Computed properties of Rb2CaHgF6 (Fm-3m)

Rb2CaHgF6 was modelled from Rb2MgCdF6 (Fm-3m) by replacing Cd by Hg, then replacing Mg by Ca.

Structure relaxed by PBEsol in the program Quantum ESPRESSO. Also run on that structure: G0W0@HSE06 (VASP). Relaxed separately: the machine-learned potential PET-MAD-S 1.6.

Computing times, on virtual CPUs of a shared Intel Xeon server
Method | k-points | One run
PBEsol (Quantum ESPRESSO) | 5×5×5 | 2.8 min on 1 CPU
r2SCAN (VASP) | 5×5×5 | not given
rMS-RPBEl (VASP) | 5×5×5 | not given
HSE12 (VASP) | 3×3×3 | not given
HSE06 (VASP) | 3×3×3 | not given
G0W0@HSE06 (VASP) | 3×3×3 | not given
G0W0+BSE (VASP) | 4×4×4 | not given
PET-MAD-S 1.6 | n/a | under 1 s on 1 CPU
One run is the wall time to compute the 10-atom cell from scratch, at fixed geometry with those k-points, plus any analysis of its bands, orbitals and charges, which differs between methods. Semilocal runs correct the energies, forces and stresses of HSE12 (VASP) and HSE06 (VASP) for a coarse k-mesh, and a single run's time leaves them out. The time of a method with +BSE in its name includes its semilocal bands and screening, but not the run whose gap it borrows.

A machine-learned potential finds that this structure, once disturbed, distorts and gains at least 7 meV per atom. The G0W0@HSE06 k-mesh misses a band edge, which was reached by a step of 0.08 eV along the PBEsol bands. Spin-orbit coupling is left out of the properties listed below, though the crystal holds Hg.

The crystal is cubic (Fm-3m). Its primitive cell in POSCAR format:
Rb2CaHgF6
1.0
-3.1736 -3.1736 4.4882
-3.1736 3.1736 4.4882
-6.3472 0 0
F Ca Rb Hg
6 1 2 1
Direct
0.7545 0.2455 0.2455
0.2455 0.7545 0.7545
0.2455 0.7545 0.2455
0.7545 0.2455 0.7545
0.2455 0.2455 0.7545
0.7545 0.7545 0.2455
0 0 0
0.25 0.25 0.25
0.75 0.75 0.75
0.5 0.5 0.5

At 0 K, PBEsol finds it unstable, with imaginary vibration at the zone centre (down to 74i cm⁻¹).

Property | PBEsol | G0W0@HSE06 | PET-MAD-S 1.6
Band gap (eV) | 3.19 | 7.39 | n/a
Formation energy (eV/atom) | −2.708 | n/a | −2.968
Volume per atom (Å³) | 18.08 | n/a | 18.13
Bulk modulus (GPa) | 55 | n/a | 56
Harmonic-mean electron mass (m_e) | 0.644 | n/a | n/a

In PBEsol the gap is indirect; the valence edge is mainly F p and Hg d. rMS-RPBEl in the program VASP disagrees on the volume per atom, giving 19.86 Å³. Excitons were added by the Bethe-Salpeter equation (G0W0+BSE, in VASP), on r2SCAN bands moved rigidly to the gap of G0W0@HSE06. In tests, such excitons' binding energies lay 10 to 90% above those of published calculations. The ions are held still. In a polar crystal their screening weakens the real binding, at times severalfold if it is well under 1 eV. The equation's k-mesh and limited bands can put its refractive index 5% off, or 10% near the absorption edge. Too narrow a borrowed gap puts the excitons too low by as much, and an index too high. In G0W0+BSE, the lowest direct exciton's binding energy is 2.68 eV and the mean refractive index at 589 nm is 1.49. The binding energy counts from the smallest direct gap, and that exciton is dark or weak.